Relaxed structures from a DFT study of Hf on Ta's site in LiTaO3 (R3c)

They can include metastable forms and reference structures, such as a clean host or a free molecule. Learned potentials proposed many of the starting structures, and made any amorphous part.

A periodic cell (HfLi38O114Ta37, charge +3), relaxed in r2SCAN:
190
Lattice="7.706 10.3812 4.6005 12.8434 -1.483 -4.6005 -5.1374 11.8642 -4.6005" pbc="T T T"
O 8.63 11.818 -7.591
O 6.116 10.527 -7.541
O 8.29 8.761 -7.347
Li 4.984 9.045 -6.977
Li 7.671 13.5 -6.894
Li 10.367 8.868 -6.725
O 7.293 8.252 -6.393
Hf 7.765 10.676 -6.326
Ta 10.259 5.92 -6.19
Ta 2.554 10.363 -6.202
Ta 10.243 14.807 -6.186
O 4.303 10.116 -5.28
O 12.177 3.009 -5.197
O 9.257 4.601 -5.226
O 6.795 5.718 -5.227
O 11.916 5.703 -5.238
O 9.668 7.437 -5.201
O 4.578 7.512 -5.197
O 1.605 9.063 -5.188
O 11.823 9.071 -5.221
O 9.324 10.14 -5.199
O -0.906 10.179 -5.235
O 1.931 11.9 -5.215
O 12.198 11.924 -5.183
O 6.966 11.984 -5.154
O 4.123 13.506 -5.211
O 9.251 13.49 -5.228
O 11.905 14.59 -5.237
O 6.777 14.664 -5.207
O 9.656 16.346 -5.187
O 11.868 17.959 -5.213
Li 12.69 16.232 -4.703
Li 2.496 7.361 -4.575
Li 12.795 7.426 -4.56
Li 0.018 11.838 -4.552
Li 5.118 11.858 -4.559
Li 7.704 16.321 -4.56
Li 10.265 2.963 -4.547
Li 7.842 7.216 -4.464
Li 10.266 11.862 -4.53
Ta 15.536 17.595 -4.232
Ta 10.264 0.023 -3.87
Ta 7.709 4.42 -3.878
Ta 12.792 4.466 -3.856
Ta -0.004 8.905 -3.864
Ta 10.241 8.951 -3.88
Ta 2.542 13.3 -3.905
Ta 7.676 13.35 -3.864
Ta -2.496 13.367 -3.943
Ta 12.837 13.374 -3.867
Ta 10.249 17.823 -3.917
Ta 4.921 8.908 -3.774
O 6.137 7.65 -3
O 5.78 10.423 -2.98
O 1.006 16.474 -2.952
O 16.394 16.455 -2.958
O 10.885 19.374 -2.958
O 8.631 -0.194 -2.903
O 5.781 1.546 -2.926
O 10.917 1.546 -2.911
O 8.699 3.119 -2.909
O 3.564 3.156 -2.916
O 13.836 3.15 -2.909
O 6.048 4.251 -2.911
O 11.16 4.255 -2.906
O 3.19 6.033 -2.942
O 8.323 5.985 -2.94
O 13.467 5.985 -2.913
O 0.978 7.575 -2.894
O 11.276 7.604 -2.908
O -1.66 8.689 -2.929
O 8.592 8.696 -2.939
O 13.761 8.71 -2.892
O 0.618 10.449 -2.919
O 16.043 10.438 -2.918
O 10.912 10.46 -2.911
O -1.598 12.038 -2.9
O 3.562 12.009 -2.927
O 8.714 12.058 -2.901
O 13.842 12.056 -2.912
O 0.908 13.149 -2.919
O 6.05 13.163 -2.873
O 11.209 13.187 -2.885
O 16.323 13.152 -2.913
O 3.232 14.849 -2.922
O -1.921 14.894 -2.947
O 8.348 14.907 -2.929
O 13.492 14.975 -2.946
O 6.135 16.496 -2.906
O 11.411 16.6 -2.922
O 3.473 17.598 -2.912
O 8.648 17.591 -2.916
O 3.368 8.775 -2.841
O 14.018 17.971 -2.666
Li 7.707 1.488 -2.27
Li -0.054 5.945 -2.254
Li 15.387 5.939 -2.288
Li 5.121 5.961 -2.275
Li 10.247 5.96 -2.269
Li 7.689 10.399 -2.283
Li 12.831 10.403 -2.289
Li -0.024 14.85 -2.258
Li 5.176 14.827 -2.26
Li 15.401 14.84 -2.259
Li 10.243 14.859 -2.281
Li 7.692 19.253 -2.26
Li 2.487 10.445 -2.171
Ta 2.596 16.202 -1.672
Ta -0.018 2.983 -1.565
Ta 5.149 3.001 -1.593
Ta 7.679 7.433 -1.589
Ta 12.804 7.431 -1.59
Ta 17.977 7.418 -1.587
Ta -0.017 11.886 -1.561
Ta 5.119 11.866 -1.578
Ta 10.27 11.888 -1.563
Ta 15.422 11.886 -1.592
Ta 7.71 16.301 -1.589
Ta 10.262 2.971 -1.547
Ta 2.492 7.375 -1.512
Ta 12.819 16.262 -1.512
O 1.662 2.753 -0.67
O 6.653 6.112 -0.664
O 1.89 -0.002 -0.569
O 4.141 1.623 -0.643
O 6.776 2.759 -0.613
O 4.467 4.492 -0.617
O 9.601 4.503 -0.605
O 1.545 6.045 -0.589
O 11.818 6.103 -0.609
O 4.184 7.211 -0.63
O 9.313 7.211 -0.621
O 14.492 7.196 -0.636
O 1.884 8.922 -0.568
O 7.049 8.947 -0.607
O 12.195 8.95 -0.589
O 17.354 8.941 -0.616
O 4.117 10.535 -0.621
O 14.416 10.54 -0.613
O 9.273 10.553 -0.617
O 19.529 10.556 -0.63
O 1.638 11.645 -0.622
O 6.773 11.644 -0.634
O 11.925 11.66 -0.61
O 17.052 11.661 -0.617
O 4.473 13.383 -0.612
O 9.634 13.412 -0.588
O 14.748 13.395 -0.615
O 1.555 14.993 -0.625
O 6.689 15 -0.624
O 11.856 14.997 -0.58
O 4.197 16.112 -0.632
O 9.377 16.092 -0.646
O 1.808 17.777 -0.63
O 7.107 17.859 -0.63
O 4.22 19.393 -0.636
O 1.683 20.518 -0.614
Li 7.668 4.473 -0.041
Li 5.121 8.891 0.04
Li 10.256 8.894 -0.027
Li 15.429 8.884 -0.001
Li 2.548 13.336 0.046
Li 7.682 13.343 0.021
Li 5.266 17.717 0.033
Li 2.542 4.434 0.057
Li 12.831 13.329 0.064
Ta 5.102 5.929 0.717
Ta 10.269 5.931 0.717
Ta 2.556 10.381 0.737
Ta 7.706 10.408 0.711
Ta 12.897 10.403 0.685
Ta 5.129 14.821 0.719
Ta 10.224 14.846 0.759
O 3.478 5.734 1.695
O 5.769 7.468 1.655
O 10.9 7.483 1.67
O 3.583 9.068 1.697
O 8.721 9.085 1.683
O 13.843 9.071 1.714
O 6.082 10.177 1.707
O 11.205 10.226 1.694
O 8.338 11.939 1.667
O 6.136 13.514 1.675
O 8.596 14.669 1.698
O 5.771 16.368 1.653
Li 7.693 7.453 1.948
Li 5.138 11.866 2.338
Li 10.253 11.954 2.268
Ta 10.361 8.995 2.936
Li 7.647 10.409 4.337

A periodic cell (HfLi38O114Ta37, charge +2, atomic moments summing to 0.8 μB), relaxed in r2SCAN:
190
Lattice="7.706 10.3812 4.6005 12.8434 -1.483 -4.6005 -5.1374 11.8642 -4.6005" pbc="T T T"
O 8.641 11.841 -7.596
O 6.168 10.523 -7.522
O 8.221 8.761 -7.238
Li 5.095 8.884 -7.081
Li 7.679 13.531 -6.893
Li 10.43 8.884 -6.725
Ta 10.276 5.922 -6.177
Ta 2.585 10.344 -6.199
Hf 7.803 10.743 -6.241
Ta 10.265 14.815 -6.165
O 7.509 8.593 -6.085
O 4.307 10.136 -5.251
O 12.191 3.013 -5.197
O 9.267 4.606 -5.211
O 6.791 5.707 -5.228
O 11.924 5.711 -5.222
O 4.614 7.543 -5.228
O 9.673 7.453 -5.199
O 1.6 9.057 -5.184
O 11.843 9.062 -5.217
O -0.927 10.17 -5.21
O 9.418 10.215 -5.192
O 1.944 11.887 -5.213
O 12.193 11.915 -5.2
O 4.13 13.5 -5.208
O 9.246 13.496 -5.219
O 11.909 14.607 -5.205
O 6.778 14.679 -5.192
O 9.624 16.354 -5.202
O 11.827 17.954 -5.209
O 6.938 12.024 -5.117
Li 2.528 7.372 -4.578
Li 0.01 11.834 -4.566
Li 12.716 16.277 -4.561
Li 10.27 2.953 -4.55
Li 7.816 7.228 -4.479
Li 12.812 7.423 -4.531
Li 5.111 11.871 -4.524
Li 10.296 11.889 -4.497
Li 7.688 16.338 -4.548
Ta 15.312 17.527 -4.072
Ta 10.293 0.008 -3.855
Ta 7.713 4.423 -3.871
Ta -0.001 8.897 -3.858
Ta 10.261 8.954 -3.865
Ta 2.545 13.287 -3.91
Ta 12.844 13.337 -3.859
Ta -2.491 13.378 -3.925
Ta 10.23 17.783 -3.882
Ta 12.804 4.462 -3.846
Ta 4.938 8.914 -3.775
Ta 7.686 13.375 -3.83
O 6.147 7.646 -3.005
O 5.792 10.424 -2.966
O 1.012 16.449 -2.967
O 13.718 17.558 -2.995
O 8.651 -0.215 -2.893
O 5.784 1.536 -2.906
O 10.923 1.544 -2.9
O 8.704 3.118 -2.904
O 3.578 3.154 -2.919
O 13.849 3.152 -2.906
O 11.168 4.249 -2.9
O 6.054 4.252 -2.911
O 3.204 6.039 -2.93
O 8.329 5.993 -2.937
O 13.466 5.988 -2.907
O 0.981 7.575 -2.88
O 11.276 7.604 -2.906
O -1.659 8.693 -2.911
O 8.597 8.712 -2.947
O 13.764 8.706 -2.891
O 3.383 8.765 -2.851
O 0.628 10.442 -2.913
O 10.93 10.446 -2.875
O 16.056 10.424 -2.899
O -1.584 12.036 -2.904
O 3.572 12.005 -2.924
O 13.848 12.018 -2.906
O 8.707 12.057 -2.887
O 0.915 13.142 -2.919
O 11.202 13.145 -2.896
O 16.325 13.134 -2.9
O 3.248 14.837 -2.929
O -1.904 14.901 -2.928
O 8.352 14.926 -2.905
O 13.488 14.877 -2.908
O 16.387 16.442 -2.926
O 6.121 16.486 -2.9
O 11.259 16.494 -2.894
O 3.467 17.584 -2.913
O 8.599 17.615 -2.909
O 10.907 19.332 -2.931
O 6.058 13.176 -2.844
Li 7.711 1.473 -2.274
Li -0.033 5.927 -2.259
Li 15.391 5.934 -2.252
Li 5.134 5.958 -2.275
Li 10.254 5.957 -2.26
Li -0.013 14.837 -2.251
Li 7.677 19.286 -2.251
Li 2.503 10.436 -2.17
Li 7.695 10.399 -2.249
Li 12.842 10.387 -2.234
Li 5.174 14.828 -2.238
Li 10.268 14.845 -2.247
Li 15.404 14.793 -2.215
Ta 2.601 16.179 -1.671
Ta 0.009 2.989 -1.57
Ta 5.152 2.997 -1.591
Ta 7.692 7.439 -1.581
Ta 12.814 7.432 -1.568
Ta 17.97 7.403 -1.563
Ta 15.414 11.85 -1.558
Ta 0.001 11.878 -1.558
Ta 5.124 11.87 -1.56
Ta 7.693 16.319 -1.562
Ta 12.861 16.315 -1.585
Ta 5.135 20.777 -1.56
Ta 10.264 2.973 -1.537
Ta 2.506 7.373 -1.506
Ta 10.272 11.878 -1.545
O 1.679 2.769 -0.663
O 6.66 6.12 -0.664
O 1.814 17.743 -0.675
O 1.892 0.032 -0.569
O 4.147 1.63 -0.637
O 6.782 2.751 -0.613
O 4.476 4.497 -0.615
O 9.595 4.506 -0.606
O 1.552 6.049 -0.584
O 11.809 6.107 -0.605
O 4.193 7.215 -0.614
O 9.322 7.221 -0.616
O 14.475 7.201 -0.616
O 1.896 8.927 -0.57
O 17.36 8.929 -0.589
O 7.046 8.955 -0.615
O 12.192 8.952 -0.58
O 4.123 10.533 -0.612
O 9.266 10.548 -0.603
O 14.402 10.537 -0.594
O 19.538 10.56 -0.624
O 6.773 11.649 -0.614
O 17.055 11.645 -0.597
O 1.65 11.651 -0.612
O 11.915 11.664 -0.578
O 4.472 13.382 -0.596
O 9.637 13.42 -0.596
O 14.763 13.389 -0.606
O 1.557 14.965 -0.633
O 6.681 15.002 -0.611
O 11.834 15.042 -0.603
O 4.192 16.106 -0.619
O 9.341 16.118 -0.608
O 7.067 17.866 -0.606
O 1.66 20.53 -0.579
O 4.102 19.46 -0.546
Li 7.669 4.466 -0.027
Li 15.413 8.886 0.025
Li 7.697 13.356 0.039
Li 12.831 13.359 0.034
Li 5.171 17.786 0.047
Li 2.557 4.441 0.068
Li 5.126 8.899 0.061
Li 10.259 8.903 0.052
Li 2.558 13.331 0.074
Ta 5.121 5.929 0.727
Ta 10.26 5.93 0.734
Ta 2.563 10.375 0.748
Ta 7.697 10.393 0.733
Ta 12.842 10.388 0.745
Ta 5.124 14.823 0.739
Ta 10.267 14.855 0.738
O 3.492 5.73 1.703
O 5.782 7.456 1.685
O 10.875 7.463 1.712
O 3.578 9.059 1.705
O 8.704 9.068 1.699
O 13.858 9.064 1.719
O 6.067 10.168 1.714
O 11.195 10.176 1.727
O 8.341 11.923 1.682
O 6.141 13.517 1.685
O 8.618 14.651 1.69
O 5.77 16.368 1.676
Li 7.7 7.431 2.167
Li 10.269 11.9 2.297
Li 5.147 11.867 2.356
Li 7.648 10.42 4.419

A periodic cell (HfLi16O48Ta15, charge +3), relaxed in r2SCAN:
80
Lattice="5.1374 -8.8982 0 -5.1374 -8.8982 0 -5.1374 -2.9661 -9.201" pbc="T T T"
Li -2.716 -16.397 -9.15
Li -5.21 -11.856 -9.133
Ta -5.29 -6.204 -8.723
Ta -2.618 -10.432 -8.558
Ta -5.078 -14.823 -8.527
Ta -7.716 -10.375 -8.464
O -4.09 -16.145 -7.563
O -6.752 -15.117 -7.556
O -1.634 -11.806 -7.632
O -4.137 -7.212 -7.56
O -4.221 -19.623 -7.522
O -1.6 -14.994 -7.482
O -4.555 -13.306 -7.481
O -6.636 -11.639 -7.528
O -4.188 -10.562 -7.481
O -1.858 -8.929 -7.506
O -7.089 -8.833 -7.516
Li -7.093 -13.371 -7.111
Li -5.003 -17.792 -6.975
Li -2.614 -13.407 -6.869
Li -5.177 -8.877 -6.843
Ta -2.491 -7.559 -6.358
O -3.631 -4.596 -6.255
Ta -2.585 -16.284 -6.171
Hf -0.288 -11.732 -6.178
Ta -5.114 -11.801 -6.144
O -3.639 -17.633 -5.27
O -3.432 -5.74 -5.344
O -3.546 -3.433 -5.35
O -3.271 -14.78 -5.215
O -6.197 -13.164 -5.233
O -1.1 -13.238 -5.189
O -3.51 -12.026 -5.159
O -5.785 -10.299 -5.189
O -0.831 -10.23 -5.153
O -3.602 -8.648 -5.241
O -6.106 -7.614 -5.181
O -0.991 -7.555 -5.18
Li -5.156 -14.793 -4.723
Li -2.493 -19.048 -4.505
Li -0.161 -14.814 -4.52
Li -2.668 -10.326 -4.462
Ta -2.573 -13.346 -3.874
Ta -0.037 -8.914 -3.904
Ta -5.109 -8.832 -3.881
Ta -2.463 -4.45 -3.746
O 1.046 -10.243 -2.998
O -1.581 -5.869 -2.951
O -1.622 -18.006 -2.892
O -1.565 -14.664 -2.91
O -4.266 -13.565 -2.892
O 0.976 -13.52 -2.898
O -4.094 -10.16 -2.937
O 0.713 -7.403 -2.914
O -4.473 -7.308 -2.936
O -1.862 -2.904 -2.907
O -1.977 -11.831 -2.845
O -1.615 -9.083 -2.84
Li -5.046 -11.805 -2.563
Li -2.482 -16.308 -2.362
Li -0.011 -11.858 -2.299
Li -2.589 -7.437 -2.195
Ta 0.068 -6.081 -1.671
Ta -0.007 -14.805 -1.588
Ta -2.562 -10.352 -1.557
Ta 2.568 -10.34 -1.584
O -1.05 -16.134 -0.651
O -0.809 -4.515 -0.658
O -0.637 -13.27 -0.647
O 1.58 -11.695 -0.641
O -0.939 -10.57 -0.571
O -3.233 -8.84 -0.602
O 1.849 -8.838 -0.648
O -1.022 -7.259 -0.638
O -3.533 -6.16 -0.586
O 1.622 -6.096 -0.578
O -3.645 -11.623 -0.534
O -0.946 -1.674 -0.547
Li -0.012 -17.7 -0.152
Li -2.546 -13.266 -0.128

A periodic cell (HfLi16O48Ta15, charge +3), relaxed in HSE06:
80
Lattice="5.1374 -8.8982 0 -5.1374 -8.8982 0 -5.1374 -2.9661 -9.201" pbc="T T T"
Li -7.583 -16.397 -9.12
Li -5.099 -11.899 -9.131
Ta -5.021 -6.15 -8.784
Ta -5.149 -14.789 -8.479
Ta -2.608 -10.363 -8.475
Ta -7.653 -10.321 -8.465
O -4.212 -19.258 -7.523
O -3.978 -15.99 -7.482
O -6.736 -15.065 -7.485
O -4.55 -13.226 -7.543
O -1.59 -11.687 -7.535
O -4.219 -10.575 -7.483
O -7.059 -8.755 -7.516
O -1.923 -8.837 -7.536
O -4.128 -7.26 -7.519
O -6.748 -11.635 -7.419
O -4.598 -4.599 -7.302
O -1.375 -14.655 -7.214
Li -5.165 -17.549 -6.997
Li -2.729 -13.188 -6.985
Li -5.129 -8.88 -6.845
Li -2.479 -4.492 -6.717
O -0.431 -13.993 -6.374
Hf 0.057 -11.563 -6.308
Ta -5.147 -11.852 -6.16
Ta -2.575 -7.452 -6.163
Ta -2.593 -16.359 -6.064
O -3.565 -17.638 -5.16
O -6.121 -13.164 -5.187
O -3.419 -12.147 -5.236
O -5.741 -10.35 -5.155
O -3.566 -8.738 -5.184
O -0.899 -7.653 -5.231
O -6.049 -7.65 -5.192
O -3.14 -5.913 -5.189
O -3.519 -3.221 -5.184
O -3.107 -14.747 -5.138
O -0.749 -10.311 -5.059
Li -0.112 -5.966 -4.676
Li -2.634 -10.423 -4.591
Li -4.988 -6.132 -4.476
Li -2.547 -1.548 -4.495
Ta -5.143 -8.909 -3.854
Ta -0.049 -8.932 -3.869
Ta -2.615 -4.415 -3.876
Ta -2.783 -13.33 -3.72
O -1.614 -18.016 -2.864
O -1.561 -14.569 -2.947
O 0.902 -13.563 -2.919
O -1.946 -11.804 -2.939
O -4.109 -10.199 -2.869
O 0.995 -10.169 -2.871
O -4.524 -7.352 -2.921
O 0.643 -7.329 -2.926
O -1.566 -5.745 -2.886
O -1.97 -2.891 -2.915
O -4.327 -13.447 -2.78
O -1.65 -9.016 -2.804
Li -5.25 -11.731 -2.497
Li -0.014 -11.867 -2.289
Li 2.602 -7.424 -2.26
Li -2.649 -7.308 -2.325
Ta -0.02 -14.819 -1.58
Ta 2.55 -10.379 -1.554
Ta -2.525 -10.284 -1.586
Ta -0.04 -6.073 -1.621
O -1.065 -16.112 -0.662
O -3.493 -6.198 -0.656
O -0.577 -13.303 -0.562
O -3.501 -11.751 -0.595
O 1.581 -11.687 -0.587
O -0.922 -10.597 -0.611
O 1.937 -8.846 -0.6
O -1.013 -7.309 -0.577
O 1.584 -6.122 -0.605
O -0.896 -1.758 -0.608
O -3.239 -8.921 -0.477
O -0.773 -4.494 -0.543
Li -0.093 -17.767 -0.283
Li 2.4 -13.413 -0.105

A periodic cell (HfLi16O48Ta15, charge +2, net moment 1 μB), relaxed in HSE06:
80
Lattice="5.1374 -8.8982 0 -5.1374 -8.8982 0 -5.1374 -2.9661 -9.201" pbc="T T T"
Li -2.709 -16.335 -9.161
Li -5.099 -11.925 -9.145
Li -2.548 -7.431 -9.142
Ta -5.248 -6.219 -8.656
Ta -5.174 -14.823 -8.474
Ta -7.645 -10.369 -8.484
Ta -2.566 -10.368 -8.47
O -4.204 -19.299 -7.578
O -1.681 -15.088 -7.57
O -4.128 -16.089 -7.492
O -6.792 -15.04 -7.503
O -4.526 -13.271 -7.541
O -6.704 -11.669 -7.458
O -1.54 -11.684 -7.534
O -4.188 -10.592 -7.492
O -7.058 -8.848 -7.51
O -1.924 -8.831 -7.525
O -4.157 -7.271 -7.513
O -4.669 -4.603 -7.186
Li -2.622 -13.364 -7.114
Li -5.161 -17.581 -6.934
Li -5.13 -8.924 -6.812
Li -7.511 -13.36 -6.708
Ta -2.562 -16.315 -6.162
Ta -5.091 -11.866 -6.171
Hf 0.099 -11.506 -6.227
Ta -2.578 -7.428 -6.163
O -0.204 -13.658 -6.076
O -3.605 -17.608 -5.219
O -3.071 -14.713 -5.207
O -6.088 -13.169 -5.199
O -3.397 -12.119 -5.227
O -5.719 -10.353 -5.188
O -3.575 -8.717 -5.19
O -6.069 -7.666 -5.204
O -0.935 -7.621 -5.207
O -3.146 -5.88 -5.202
O -3.413 -3.143 -5.18
O -0.782 -10.258 -5.063
Li -0.09 -5.968 -4.663
Li -2.629 -10.384 -4.519
Li -5.017 -6.143 -4.483
Li -2.525 -1.464 -4.52
Ta -5.147 -8.914 -3.865
Ta -0.043 -8.908 -3.853
Ta -2.575 -4.4 -3.872
Ta -2.758 -13.34 -3.753
O -1.534 -14.577 -2.989
O 0.685 -7.32 -2.951
O -1.623 -18.028 -2.886
O 0.925 -13.541 -2.932
O -1.952 -11.823 -2.923
O -4.112 -10.205 -2.893
O 1.006 -10.172 -2.885
O -4.526 -7.354 -2.933
O -1.546 -5.763 -2.924
O -1.922 -2.909 -2.873
O -4.297 -13.476 -2.808
O -1.633 -9.055 -2.804
Li -2.502 -16.323 -2.28
Li -5.193 -11.759 -2.338
Li -0.023 -11.848 -2.257
Li -2.63 -7.364 -2.348
Ta 0.011 -14.804 -1.586
Ta -0.022 -6.091 -1.626
Ta -2.586 -10.358 -1.536
Ta 2.549 -10.388 -1.549
O -1.05 -16.099 -0.672
O -3.482 -6.165 -0.662
O -0.624 -13.295 -0.603
O -3.623 -11.682 -0.553
O 1.539 -11.684 -0.604
O -0.949 -10.603 -0.602
O 1.953 -8.847 -0.595
O -1.001 -7.335 -0.611
O 1.59 -6.133 -0.604
O -0.765 -4.527 -0.627
O -0.93 -1.729 -0.558
O -3.255 -8.9 -0.519
Li -0.089 -17.744 -0.205

A periodic cell (HfLi16O48Ta15, charge +1), relaxed in HSE06:
80
Lattice="5.1374 -8.8982 0 -5.1374 -8.8982 0 -5.1374 -2.9661 -9.201" pbc="T T T"
Li -2.65 -16.314 -9.169
Li -5.099 -11.909 -9.157
Li -2.551 -7.415 -9.149
Ta -5.223 -6.132 -8.574
Ta -5.157 -14.824 -8.468
Ta -7.665 -10.385 -8.481
Ta -2.577 -10.35 -8.489
O -4.212 -19.391 -7.599
O -1.718 -15.146 -7.601
O -1.551 -11.634 -7.586
O -4.156 -16.121 -7.489
O -6.788 -15.025 -7.509
O -4.486 -13.288 -7.534
O -6.693 -11.692 -7.476
O -4.202 -10.584 -7.514
O -7.077 -8.881 -7.493
O -1.926 -8.813 -7.541
O -4.155 -7.286 -7.508
O -4.73 -4.631 -7.154
Li -2.472 -13.349 -7
Li -5.164 -17.661 -6.932
Li -5.141 -8.93 -6.822
Li -2.516 -4.469 -6.732
Ta -2.575 -16.32 -6.17
Ta -5.092 -11.88 -6.188
Hf 0.076 -11.612 -6.198
Ta -2.57 -7.42 -6.17
O -0.47 -13.593 -5.96
O -3.604 -17.624 -5.215
O -3.116 -14.746 -5.194
O -6.064 -13.17 -5.189
O -3.378 -12.117 -5.249
O -5.697 -10.359 -5.199
O -3.565 -8.711 -5.193
O -6.08 -7.673 -5.217
O -0.933 -7.625 -5.207
O -3.124 -5.877 -5.202
O -3.367 -3.122 -5.18
O -0.774 -10.271 -5.067
Li -5.048 -6.034 -4.617
Li -0.081 -5.973 -4.621
Li -7.647 -10.351 -4.538
Li -2.627 -10.377 -4.529
Ta -5.136 -8.901 -3.871
Ta -0.036 -8.911 -3.863
Ta -2.571 -4.381 -3.883
Ta -2.745 -13.338 -3.781
O -1.528 -14.572 -3.005
O -1.618 -18.019 -2.899
O 0.938 -13.522 -2.93
O -1.948 -11.827 -2.921
O -4.114 -10.204 -2.898
O 1.009 -10.173 -2.885
O -4.512 -7.347 -2.942
O 0.661 -7.314 -2.944
O -1.544 -5.745 -2.914
O -1.911 -2.902 -2.865
O -4.28 -13.469 -2.829
O -1.632 -9.059 -2.811
Li -2.519 -16.305 -2.279
Li -2.613 -7.363 -2.339
Li -0.051 -2.871 -2.269
Li -0.011 -11.843 -2.242
Ta 0.021 -14.796 -1.603
Ta -0.036 -6.045 -1.606
Ta -2.576 -10.355 -1.55
Ta 2.559 -10.377 -1.55
O -1.051 -16.08 -0.692
O -3.485 -6.159 -0.653
O -0.617 -13.285 -0.619
O 1.546 -11.676 -0.607
O -0.944 -10.597 -0.602
O 1.94 -8.827 -0.624
O -1 -7.313 -0.611
O 1.602 -6.106 -0.631
O -0.708 -4.474 -0.612
O -0.935 -1.703 -0.558
O -3.612 -11.653 -0.528
O -3.243 -8.887 -0.549
Li -0.093 -17.719 -0.076

A periodic cell (HfLi16O48Ta15, charge -1), relaxed in HSE06:
80
Lattice="5.1374 -8.8982 0 -5.1374 -8.8982 0 -5.1374 -2.9661 -9.201" pbc="T T T"
Li -5.143 -11.846 -9.2
Li -7.682 -7.412 -9.183
Li -2.571 -7.428 -9.19
Li 0.001 -11.858 -9.144
Ta -5.137 -14.83 -8.476
Ta -7.704 -10.372 -8.482
Ta -2.578 -10.383 -8.482
Ta -5.129 -5.935 -8.481
O -4.204 -19.437 -7.566
O -1.61 -11.712 -7.564
O -4.455 -4.431 -7.567
O -4.132 -16.138 -7.514
O -1.632 -15.051 -7.517
O -6.771 -15.041 -7.517
O -4.502 -13.3 -7.519
O -6.695 -11.681 -7.514
O -4.214 -10.588 -7.518
O -7.065 -8.843 -7.523
O -1.941 -8.846 -7.522
O -4.13 -7.248 -7.514
Li -2.544 -13.353 -6.87
Li -5.137 -8.895 -6.892
Li -0.013 -8.903 -6.873
Li -2.565 -4.436 -6.861
Ta -2.576 -16.312 -6.173
Ta -5.131 -11.874 -6.175
Hf 0.003 -11.863 -6.188
Ta -2.56 -7.409 -6.173
O -3.564 -17.627 -5.213
O -3.221 -14.801 -5.215
O -1.051 -13.257 -5.189
O -6.115 -13.182 -5.213
O -3.499 -12.067 -5.211
O -5.757 -10.334 -5.216
O -0.677 -10.251 -5.188
O -3.571 -8.715 -5.209
O -6.072 -7.631 -5.21
O -0.934 -7.596 -5.209
O -3.203 -5.885 -5.22
O -3.405 -3.174 -5.181
Li -0.003 -14.827 -4.607
Li -2.563 -10.372 -4.58
Li -2.557 -1.484 -4.582
Li 0.004 -5.927 -4.535
Ta -2.534 -13.351 -3.891
Ta -5.137 -8.898 -3.88
Ta -0.02 -8.923 -3.889
Ta -2.582 -4.416 -3.889
O -1.633 -18.011 -2.916
O -1.572 -14.662 -2.883
O -4.206 -13.567 -2.931
O 0.932 -13.557 -2.91
O -1.933 -11.816 -2.913
O -4.13 -10.202 -2.914
O 1.007 -10.206 -2.906
O -1.639 -9.098 -2.885
O -4.505 -7.37 -2.916
O 0.63 -7.364 -2.93
O -1.557 -5.753 -2.926
O -1.92 -2.921 -2.887
Li 0 -11.863 -2.264
Li -2.552 -7.391 -2.267
Li 2.543 -7.411 -2.264
Li 0.018 -2.99 -2.273
Ta 0.003 -14.836 -1.58
Ta -2.571 -10.379 -1.577
Ta 2.575 -10.38 -1.576
Ta 0.001 -5.932 -1.613
O -1 -16.134 -0.612
O -0.62 -13.298 -0.615
O -3.57 -11.704 -0.634
O 1.565 -11.684 -0.608
O -0.933 -10.597 -0.609
O -3.197 -8.855 -0.614
O 1.929 -8.842 -0.638
O -1.007 -7.236 -0.631
O -3.488 -6.138 -0.633
O 1.635 -6.149 -0.628
O -0.62 -4.4 -0.634
O -0.935 -1.691 -0.607

A periodic cell (HfLi16O48Ta15, net moment 1 μB), relaxed in HSE06:
80
Lattice="5.1374 -8.8982 0 -5.1374 -8.8982 0 -5.1374 -2.9661 -9.201" pbc="T T T"
Li -5.126 -11.884 -9.181
Li -7.696 -7.399 -9.198
Li -2.578 -7.439 -9.176
Ta -5.158 -14.839 -8.486
Ta -7.677 -10.369 -8.5
Ta -2.583 -10.387 -8.479
Ta -5.117 -5.933 -8.482
O -4.212 -19.375 -7.593
O -4.452 -4.41 -7.583
O -4.117 -16.106 -7.501
O -6.777 -15.046 -7.518
O -1.617 -15.017 -7.507
O -4.534 -13.286 -7.538
O -6.715 -11.669 -7.492
O -1.627 -11.733 -7.539
O -4.215 -10.594 -7.512
O -1.941 -8.852 -7.525
O -7.057 -8.829 -7.534
O -4.127 -7.247 -7.513
Li -2.647 -13.36 -7.046
Li -5.122 -8.9 -6.882
Li -0.016 -8.83 -6.87
Li -2.562 -4.456 -6.856
Hf 0.069 -11.76 -6.288
Ta -2.543 -16.319 -6.189
Ta -5.128 -11.88 -6.17
Ta -2.567 -7.423 -6.173
O -3.557 -17.591 -5.21
O -3.123 -14.741 -5.226
O -6.114 -13.182 -5.201
O -3.476 -12.094 -5.218
O -5.757 -10.344 -5.21
O -0.663 -10.253 -5.187
O -3.565 -8.727 -5.205
O -6.053 -7.645 -5.22
O -0.926 -7.601 -5.222
O -3.187 -5.894 -5.215
O -3.429 -3.178 -5.185
O -0.918 -13.314 -5.114
Li -2.55 -10.388 -4.596
Li 2.576 -10.383 -4.558
Li -0.022 -5.952 -4.561
Li -5.066 -6.042 -4.542
Ta -5.142 -8.92 -3.881
Ta -0.022 -8.913 -3.888
Ta -2.595 -4.424 -3.889
Ta -2.643 -13.363 -3.816
O -1.633 -18.016 -2.916
O -1.618 -14.651 -2.855
O 0.901 -13.563 -2.932
O -4.257 -13.526 -2.897
O -1.914 -11.825 -2.947
O -4.127 -10.212 -2.91
O 1.008 -10.19 -2.909
O -1.639 -9.094 -2.889
O -4.527 -7.367 -2.928
O 0.623 -7.331 -2.943
O -1.573 -5.751 -2.906
O -1.938 -2.924 -2.892
Li 0.004 -11.857 -2.267
Li -2.583 -7.397 -2.302
Li 2.535 -7.427 -2.259
Li -0.033 -2.954 -2.228
Ta -0.006 -14.843 -1.577
Ta -2.567 -10.378 -1.585
Ta 2.564 -10.385 -1.578
Ta -0.028 -5.953 -1.584
O -1.002 -16.143 -0.608
O -0.622 -13.307 -0.606
O -3.567 -11.709 -0.643
O 1.559 -11.684 -0.609
O -0.932 -10.606 -0.624
O -3.19 -8.861 -0.612
O 1.933 -8.846 -0.631
O -1.003 -7.269 -0.618
O 1.618 -6.156 -0.62
O -3.485 -6.142 -0.649
O -0.63 -4.412 -0.614
O -0.932 -1.705 -0.623
Li -5.142 -8.915 -0.023
